Relaxed structures: SnSi5

Biaxial strain was applied to SnSi5 in the (0001) plane. Positive strain is tensile. The atoms and the rest of the lattice relaxed, so that the only stress is the imposed one.

SnSi5 (P3m1), relaxed in optB88-vdW (VASP):
{"group": "P3m1", "cell": {"a": 4.004, "c": 9.858}, "sites": [["Si", "1a", 0, 0, 0.7675], ["Si", "1b", "1/3", "2/3", 0.0831], ["Si", "1b", "1/3", "2/3", 0.8424], ["Si", "1c", "2/3", "1/3", 0.1584], ["Si", "1c", "2/3", "1/3", 0.3971], ["Sn", "1a", 0, 0, 0.5014]]}

SnSi5 (P3m1), relaxed in mBEEF (VASP):
{"group": "P3m1", "cell": {"a": 3.965, "c": 9.761}, "sites": [["Si", "1a", 0, 0, 0.7669], ["Si", "1b", "1/3", "2/3", 0.0832], ["Si", "1b", "1/3", "2/3", 0.8419], ["Si", "1c", "2/3", "1/3", 0.1588], ["Si", "1c", "2/3", "1/3", 0.3979], ["Sn", "1a", 0, 0, 0.5013]]}

SnSi5 (P3m1), relaxed in HSE06 (VASP):
{"group": "P3m1", "cell": {"a": 3.969, "c": 9.769}, "sites": [["Si", "1a", 0, 0, 0.7666], ["Si", "1b", "1/3", "2/3", 0.0832], ["Si", "1b", "1/3", "2/3", 0.8418], ["Si", "1c", "2/3", "1/3", 0.1588], ["Si", "1c", "2/3", "1/3", 0.3982], ["Sn", "1a", 0, 0, 0.5013]]}

SnSi5 (P3m1), -1.5% biaxial strain in the (0001) plane, relaxed in r2SCAN (VASP):
{"group": "P3m1", "cell": {"a": 3.917, "c": 9.841}, "sites": [["Si", "1a", 0, 0, 0.7661], ["Si", "1b", "1/3", "2/3", 0.0824], ["Si", "1b", "1/3", "2/3", 0.8427], ["Si", "1c", "2/3", "1/3", 0.1593], ["Si", "1c", "2/3", "1/3", 0.3967], ["Sn", "1a", 0, 0, 0.5028]]}

SnSi5 (P3m1), -1.5% biaxial strain in the (0001) plane, relaxed in PBEsol (Quantum ESPRESSO):
{"group": "P3m1", "cell": {"a": 3.907, "c": 9.824}, "sites": [["Si", "1a", 0, 0, 0.7666], ["Si", "1b", "1/3", "2/3", 0.0823], ["Si", "1b", "1/3", "2/3", 0.8426], ["Si", "1c", "2/3", "1/3", 0.1586], ["Si", "1c", "2/3", "1/3", 0.3961], ["Sn", "1a", 0, 0, 0.5038]]}

SnSi5 (P3m1), -1.5% biaxial strain in the (0001) plane, relaxed in optB88-vdW (VASP):
{"group": "P3m1", "cell": {"a": 3.944, "c": 9.919}, "sites": [["Si", "1a", 0, 0, 0.767], ["Si", "1b", "1/3", "2/3", 0.0823], ["Si", "1b", "1/3", "2/3", 0.8431], ["Si", "1c", "2/3", "1/3", 0.1589], ["Si", "1c", "2/3", "1/3", 0.3957], ["Sn", "1a", 0, 0, 0.5029]]}

SnSi5 (P3m1), -1.5% biaxial strain in the (0001) plane, relaxed in mBEEF (VASP):
{"group": "P3m1", "cell": {"a": 3.905, "c": 9.814}, "sites": [["Si", "1a", 0, 0, 0.7663], ["Si", "1b", "1/3", "2/3", 0.0827], ["Si", "1b", "1/3", "2/3", 0.8428], ["Si", "1c", "2/3", "1/3", 0.1595], ["Si", "1c", "2/3", "1/3", 0.3966], ["Sn", "1a", 0, 0, 0.5022]]}

SnSi5 (P3m1), -1.5% biaxial strain in the (0001) plane, relaxed in SCAN (VASP):
{"group": "P3m1", "cell": {"a": 3.907, "c": 9.817}, "sites": [["Si", "1a", 0, 0, 0.766], ["Si", "1b", "1/3", "2/3", 0.0826], ["Si", "1b", "1/3", "2/3", 0.8424], ["Si", "1c", "2/3", "1/3", 0.1594], ["Si", "1c", "2/3", "1/3", 0.3969], ["Sn", "1a", 0, 0, 0.5027]]}

SnSi5 (P3m1), -1.5% biaxial strain in the (0001) plane, relaxed in HSE06 (VASP):
{"group": "P3m1", "cell": {"a": 3.909, "c": 9.835}, "sites": [["Si", "1a", 0, 0, 0.7659], ["Si", "1b", "1/3", "2/3", 0.0824], ["Si", "1b", "1/3", "2/3", 0.8426], ["Si", "1c", "2/3", "1/3", 0.1593], ["Si", "1c", "2/3", "1/3", 0.3969], ["Sn", "1a", 0, 0, 0.5029]]}

SnSi5 (P3m1), +1.5% biaxial strain in the (0001) plane, relaxed in r2SCAN (VASP):
{"group": "P3m1", "cell": {"a": 4.036, "c": 9.722}, "sites": [["Si", "1a", 0, 0, 0.7673], ["Si", "1b", "1/3", "2/3", 0.084], ["Si", "1b", "1/3", "2/3", 0.8412], ["Si", "1c", "2/3", "1/3", 0.1584], ["Si", "1c", "2/3", "1/3", 0.3994], ["Sn", "1a", 0, 0, 0.4998]]}

SnSi5 (P3m1), +1.5% biaxial strain in the (0001) plane, relaxed in PBEsol (Quantum ESPRESSO):
{"group": "P3m1", "cell": {"a": 4.026, "c": 9.69}, "sites": [["Si", "1a", 0, 0, 0.7676], ["Si", "1b", "1/3", "2/3", 0.0841], ["Si", "1b", "1/3", "2/3", 0.8409], ["Si", "1c", "2/3", "1/3", 0.1578], ["Si", "1c", "2/3", "1/3", 0.3993], ["Sn", "1a", 0, 0, 0.5001]]}

SnSi5 (P3m1), +1.5% biaxial strain in the (0001) plane, relaxed in optB88-vdW (VASP):
{"group": "P3m1", "cell": {"a": 4.064, "c": 9.8}, "sites": [["Si", "1a", 0, 0, 0.768], ["Si", "1b", "1/3", "2/3", 0.0839], ["Si", "1b", "1/3", "2/3", 0.8417], ["Si", "1c", "2/3", "1/3", 0.1581], ["Si", "1c", "2/3", "1/3", 0.3985], ["Sn", "1a", 0, 0, 0.4999]]}

SnSi5 (P3m1), +1.5% biaxial strain in the (0001) plane, relaxed in mBEEF (VASP):
{"group": "P3m1", "cell": {"a": 4.024, "c": 9.705}, "sites": [["Si", "1a", 0, 0, 0.7675], ["Si", "1b", "1/3", "2/3", 0.0841], ["Si", "1b", "1/3", "2/3", 0.8417], ["Si", "1c", "2/3", "1/3", 0.1584], ["Si", "1c", "2/3", "1/3", 0.3988], ["Sn", "1a", 0, 0, 0.4995]]}

SnSi5 (P3m1), +1.5% biaxial strain in the (0001) plane, relaxed in SCAN (VASP):
{"group": "P3m1", "cell": {"a": 4.026, "c": 9.703}, "sites": [["Si", "1a", 0, 0, 0.7672], ["Si", "1b", "1/3", "2/3", 0.0841], ["Si", "1b", "1/3", "2/3", 0.8411], ["Si", "1c", "2/3", "1/3", 0.1584], ["Si", "1c", "2/3", "1/3", 0.3994], ["Sn", "1a", 0, 0, 0.4998]]}

SnSi5 (P3m1), +1.5% biaxial strain in the (0001) plane, relaxed in HSE06 (VASP):
{"group": "P3m1", "cell": {"a": 4.028, "c": 9.711}, "sites": [["Si", "1a", 0, 0, 0.7671], ["Si", "1b", "1/3", "2/3", 0.084], ["Si", "1b", "1/3", "2/3", 0.8411], ["Si", "1c", "2/3", "1/3", 0.1584], ["Si", "1c", "2/3", "1/3", 0.3996], ["Sn", "1a", 0, 0, 0.4998]]}

SnSi5 (P3m1), +3% biaxial strain in the (0001) plane, relaxed in r2SCAN (VASP):
{"group": "P3m1", "cell": {"a": 4.095, "c": 9.67}, "sites": [["Si", "1a", 0, 0, 0.7677], ["Si", "1b", "1/3", "2/3", 0.0846], ["Si", "1b", "1/3", "2/3", 0.8406], ["Si", "1c", "2/3", "1/3", 0.1581], ["Si", "1c", "2/3", "1/3", 0.4007], ["Sn", "1a", 0, 0, 0.4984]]}

SnSi5 (P3m1), +3% biaxial strain in the (0001) plane, relaxed in PBEsol (Quantum ESPRESSO):
{"group": "P3m1", "cell": {"a": 4.085, "c": 9.628}, "sites": [["Si", "1a", 0, 0, 0.7682], ["Si", "1b", "1/3", "2/3", 0.0849], ["Si", "1b", "1/3", "2/3", 0.8402], ["Si", "1c", "2/3", "1/3", 0.1573], ["Si", "1c", "2/3", "1/3", 0.4007], ["Sn", "1a", 0, 0, 0.4986]]}

SnSi5 (P3m1), +3% biaxial strain in the (0001) plane, relaxed in optB88-vdW (VASP):
{"group": "P3m1", "cell": {"a": 4.124, "c": 9.745}, "sites": [["Si", "1a", 0, 0, 0.7684], ["Si", "1b", "1/3", "2/3", 0.0845], ["Si", "1b", "1/3", "2/3", 0.841], ["Si", "1c", "2/3", "1/3", 0.1577], ["Si", "1c", "2/3", "1/3", 0.3998], ["Sn", "1a", 0, 0, 0.4985]]}

SnSi5 (P3m1), +3% biaxial strain in the (0001) plane, relaxed in mBEEF (VASP):
{"group": "P3m1", "cell": {"a": 4.084, "c": 9.649}, "sites": [["Si", "1a", 0, 0, 0.7678], ["Si", "1b", "1/3", "2/3", 0.0849], ["Si", "1b", "1/3", "2/3", 0.8412], ["Si", "1c", "2/3", "1/3", 0.1582], ["Si", "1c", "2/3", "1/3", 0.4001], ["Sn", "1a", 0, 0, 0.4979]]}

SnSi5 (P3m1), +3% biaxial strain in the (0001) plane, relaxed in SCAN (VASP):
{"group": "P3m1", "cell": {"a": 4.086, "c": 9.646}, "sites": [["Si", "1a", 0, 0, 0.7677], ["Si", "1b", "1/3", "2/3", 0.0848], ["Si", "1b", "1/3", "2/3", 0.8405], ["Si", "1c", "2/3", "1/3", 0.1581], ["Si", "1c", "2/3", "1/3", 0.4006], ["Sn", "1a", 0, 0, 0.4983]]}

SnSi5 (P3m1), +3% biaxial strain in the (0001) plane, relaxed in HSE06 (VASP):
{"group": "P3m1", "cell": {"a": 4.088, "c": 9.656}, "sites": [["Si", "1a", 0, 0, 0.7675], ["Si", "1b", "1/3", "2/3", 0.0847], ["Si", "1b", "1/3", "2/3", 0.8405], ["Si", "1c", "2/3", "1/3", 0.1581], ["Si", "1c", "2/3", "1/3", 0.4009], ["Sn", "1a", 0, 0, 0.4984]]}

SnSi5 (P3m1), +3% biaxial strain in the (0001) plane, other dimensions held, relaxed in r2SCAN (VASP):
{"group": "P3m1", "cell": {"a": 4.095, "c": 9.78}, "sites": [["Si", "1a", 0, 0, 0.7672], ["Si", "1b", "1/3", "2/3", 0.0841], ["Si", "1b", "1/3", "2/3", 0.8412], ["Si", "1c", "2/3", "1/3", 0.1587], ["Si", "1c", "2/3", "1/3", 0.4001], ["Sn", "1a", 0, 0, 0.4987]]}

SnSi5 (P3m1), +3% biaxial strain in the (0001) plane, other dimensions held, relaxed in PBEsol (Quantum ESPRESSO):
{"group": "P3m1", "cell": {"a": 4.085, "c": 9.753}, "sites": [["Si", "1a", 0, 0, 0.7675], ["Si", "1b", "1/3", "2/3", 0.0843], ["Si", "1b", "1/3", "2/3", 0.8409], ["Si", "1c", "2/3", "1/3", 0.1581], ["Si", "1c", "2/3", "1/3", 0.4001], ["Sn", "1a", 0, 0, 0.4991]]}

SnSi5 (P3m1), +3% biaxial strain in the (0001) plane, other dimensions held, relaxed in optB88-vdW (VASP):
{"group": "P3m1", "cell": {"a": 4.124, "c": 9.858}, "sites": [["Si", "1a", 0, 0, 0.7679], ["Si", "1b", "1/3", "2/3", 0.0841], ["Si", "1b", "1/3", "2/3", 0.8417], ["Si", "1c", "2/3", "1/3", 0.1583], ["Si", "1c", "2/3", "1/3", 0.3992], ["Sn", "1a", 0, 0, 0.4988]]}

SnSi5 (P3m1), +3% biaxial strain in the (0001) plane, other dimensions held, relaxed in mBEEF (VASP):
{"group": "P3m1", "cell": {"a": 4.084, "c": 9.761}, "sites": [["Si", "1a", 0, 0, 0.7673], ["Si", "1b", "1/3", "2/3", 0.0839], ["Si", "1b", "1/3", "2/3", 0.8412], ["Si", "1c", "2/3", "1/3", 0.1586], ["Si", "1c", "2/3", "1/3", 0.3999], ["Sn", "1a", 0, 0, 0.4991]]}

SnSi5 (P3m1), +3% biaxial strain in the (0001) plane, other dimensions held, relaxed in SCAN (VASP):
{"group": "P3m1", "cell": {"a": 4.086, "c": 9.762}, "sites": [["Si", "1a", 0, 0, 0.7673], ["Si", "1b", "1/3", "2/3", 0.0842], ["Si", "1b", "1/3", "2/3", 0.8411], ["Si", "1c", "2/3", "1/3", 0.1585], ["Si", "1c", "2/3", "1/3", 0.4], ["Sn", "1a", 0, 0, 0.499]]}

SnSi5 (P3m1), +3% biaxial strain in the (0001) plane, other dimensions held, relaxed in HSE06 (VASP):
{"group": "P3m1", "cell": {"a": 4.088, "c": 9.768}, "sites": [["Si", "1a", 0, 0, 0.767], ["Si", "1b", "1/3", "2/3", 0.0843], ["Si", "1b", "1/3", "2/3", 0.8412], ["Si", "1c", "2/3", "1/3", 0.1587], ["Si", "1c", "2/3", "1/3", 0.4002], ["Sn", "1a", 0, 0, 0.4986]]}
